Relaxed structures: Ca3Ag2

In Ca3Ag2, every Ag atom was replaced by Cu, Pd or Cd. Each began in the structure of Ca3Ag2, and the atoms and the lattice relaxed within its symmetry.

Ca3Ag2 (Immm), relaxed in AM05 (VASP):
{"group": "Immm", "cell": {"a": 4.631, "b": 6.725, "c": 9.124}, "sites": [["Ag", "4h", 0, 0.2042, 0.5], ["Ca", "2a", 0, 0, 0], ["Ca", "4j", 0, 0.5, 0.2004]]}

Ca3Ag2 (Immm), relaxed in r2SCAN (our DFT code):
{"group": "Immm", "cell": {"a": 4.625, "b": 6.801, "c": 9.273}, "sites": [["Ag", "4h", 0, 0.2031, 0.5], ["Ca", "2a", 0, 0, 0], ["Ca", "4j", 0, 0.5, 0.2002]]}

Ca3Ag2 (Immm), relaxed in MS0 (VASP):
{"group": "Immm", "cell": {"a": 4.659, "b": 6.832, "c": 9.316}, "sites": [["Ag", "4h", 0, 0.2013, 0.5], ["Ca", "2a", 0, 0, 0], ["Ca", "4j", 0, 0.5, 0.2006]]}

Ca3Ag2 (Immm), relaxed in HSE06 (our DFT code):
{"group": "Immm", "cell": {"a": 4.686, "b": 6.878, "c": 9.421}, "sites": [["Ag", "4h", 0, 0.2031, 0.5], ["Ca", "2a", 0, 0, 0], ["Ca", "4j", 0, 0.5, 0.1993]]}

Ca3Ag2 (Immm), relaxed in HISS (our DFT code):
{"group": "Immm", "cell": {"a": 4.706, "b": 6.906, "c": 9.49}, "sites": [["Ag", "4h", 0, 0.2025, 0.5], ["Ca", "2a", 0, 0, 0], ["Ca", "4j", 0, 0.5, 0.1992]]}

Ca3Cu2 (Immm), relaxed in AM05 (VASP):
{"group": "Immm", "cell": {"a": 4.121, "b": 6.589, "c": 9.77}, "sites": [["Ca", "2a", 0, 0, 0], ["Ca", "4j", 0, 0.5, 0.1923], ["Cu", "4h", 0, 0.182, 0.5]]}

Ca3Cu2 (Immm), relaxed in r2SCAN (our DFT code):
{"group": "Immm", "cell": {"a": 4.13, "b": 6.63, "c": 9.982}, "sites": [["Ca", "2a", 0, 0, 0], ["Ca", "4j", 0, 0.5, 0.1907], ["Cu", "4h", 0, 0.1796, 0.5]]}

Ca3Cu2 (Immm), relaxed in HSE06 (our DFT code):
{"group": "Immm", "cell": {"a": 4.307, "b": 6.672, "c": 9.869}, "sites": [["Ca", "2a", 0, 0, 0], ["Ca", "4j", 0, 0.5, 0.1928], ["Cu", "4h", 0, 0.1837, 0.5]]}

Ca3Cu2 (Immm), relaxed in HISS (our DFT code) (doubtful: it relaxed to a cell whose proportions differ from the given one's by over 8%):
{"group": "Immm", "cell": {"a": 4.051, "b": 6.883, "c": 10.504}, "sites": [["Ca", "2a", 0, 0, 0], ["Ca", "4j", 0, 0.5, 0.1897], ["Cu", "4h", 0, 0.1784, 0.5]]}

Ca3Pd2 (Immm), relaxed in AM05 (VASP):
{"group": "Immm", "cell": {"a": 4.404, "b": 6.314, "c": 8.954}, "sites": [["Ca", "2a", 0, 0, 0], ["Ca", "4j", 0, 0.5, 0.1984], ["Pd", "4h", 0, 0.211, 0.5]]}

Ca3Pd2 (Immm), relaxed in r2SCAN (our DFT code):
{"group": "Immm", "cell": {"a": 4.271, "b": 6.565, "c": 9.161}, "sites": [["Ca", "2a", 0, 0, 0], ["Ca", "4j", 0, 0.5, 0.195], ["Pd", "4h", 0, 0.2053, 0.5]]}

Ca3Pd2 (Immm), relaxed in MS0 (VASP):
{"group": "Immm", "cell": {"a": 4.442, "b": 6.432, "c": 9.15}, "sites": [["Ca", "2a", 0, 0, 0], ["Ca", "4j", 0, 0.5, 0.1971], ["Pd", "4h", 0, 0.2067, 0.5]]}

Ca3Pd2 (Immm), relaxed in HSE06 (our DFT code):
{"group": "Immm", "cell": {"a": 4.357, "b": 6.47, "c": 9.34}, "sites": [["Ca", "2a", 0, 0, 0], ["Ca", "4j", 0, 0.5, 0.1949], ["Pd", "4h", 0, 0.2095, 0.5]]}

Ca3Pd2 (Immm), relaxed in HISS (our DFT code) (doubtful: it relaxed to a cell whose proportions differ from the given one's by over 8%):
{"group": "Immm", "cell": {"a": 4.243, "b": 6.68, "c": 9.511}, "sites": [["Ca", "2a", 0, 0, 0], ["Ca", "4j", 0, 0.5, 0.191], ["Pd", "4h", 0, 0.2057, 0.5]]}

Ca3Cd2 (Immm), unstable to distortion according to a learned potential, relaxed in AM05 (VASP):
{"group": "Immm", "cell": {"a": 5.088, "b": 6.851, "c": 8.874}, "sites": [["Ca", "2a", 0, 0, 0], ["Ca", "4j", 0, 0.5, 0.2024], ["Cd", "4h", 0, 0.2063, 0.5]]}

Ca3Cd2 (Immm), unstable to distortion according to a learned potential, relaxed in r2SCAN (our DFT code):
{"group": "Immm", "cell": {"a": 5.131, "b": 6.919, "c": 8.909}, "sites": [["Ca", "2a", 0, 0, 0], ["Ca", "4j", 0, 0.5, 0.203], ["Cd", "4h", 0, 0.2044, 0.5]]}

Ca3Cd2 (Immm), unstable to distortion according to a learned potential, relaxed in HSE06 (our DFT code):
{"group": "Immm", "cell": {"a": 5.135, "b": 6.979, "c": 9.171}, "sites": [["Ca", "2a", 0, 0, 0], ["Ca", "4j", 0, 0.5, 0.2012], ["Cd", "4h", 0, 0.2061, 0.5]]}

Ca3Cd2 (Immm), unstable to distortion according to a learned potential, relaxed in HISS (our DFT code):
{"group": "Immm", "cell": {"a": 5.144, "b": 6.997, "c": 9.219}, "sites": [["Ca", "2a", 0, 0, 0], ["Ca", "4j", 0, 0.5, 0.201], ["Cd", "4h", 0, 0.2051, 0.5]]}

Ca3Pd2 (Immm), held on the lattice of Ca3Ag2, relaxed in PBEsol (our DFT code):
{"group": "Immm", "cell": {"a": 4.611, "b": 6.698, "c": 9.062}, "sites": [["Ca", "2a", 0, 0, 0], ["Ca", "4j", 0, 0.5, 0.1962], ["Pd", "4h", 0, 0.2035, 0.5]]}

Ca3Pd2 (Immm), held on the lattice of Ca3Ag2, relaxed in AM05 (VASP):
{"group": "Immm", "cell": {"a": 4.631, "b": 6.725, "c": 9.124}, "sites": [["Ca", "2a", 0, 0, 0], ["Ca", "4j", 0, 0.5, 0.196], ["Pd", "4h", 0, 0.2025, 0.5]]}

Ca3Pd2 (Immm), held on the lattice of Ca3Ag2, relaxed in r2SCAN (our DFT code):
{"group": "Immm", "cell": {"a": 4.624, "b": 6.801, "c": 9.274}, "sites": [["Ca", "2a", 0, 0, 0], ["Ca", "4j", 0, 0.5, 0.1947], ["Pd", "4h", 0, 0.2013, 0.5]]}

Ca3Pd2 (Immm), held on the lattice of Ca3Ag2, relaxed in HSE06 (our DFT code):
{"group": "Immm", "cell": {"a": 4.688, "b": 6.877, "c": 9.419}, "sites": [["Ca", "2a", 0, 0, 0], ["Ca", "4j", 0, 0.5, 0.1933], ["Pd", "4h", 0, 0.2035, 0.5]]}

Ca3Pd2 (Immm), held on the lattice of Ca3Ag2, relaxed in HISS (our DFT code):
{"group": "Immm", "cell": {"a": 4.708, "b": 6.905, "c": 9.487}, "sites": [["Ca", "2a", 0, 0, 0], ["Ca", "4j", 0, 0.5, 0.1927], ["Pd", "4h", 0, 0.2046, 0.5]]}
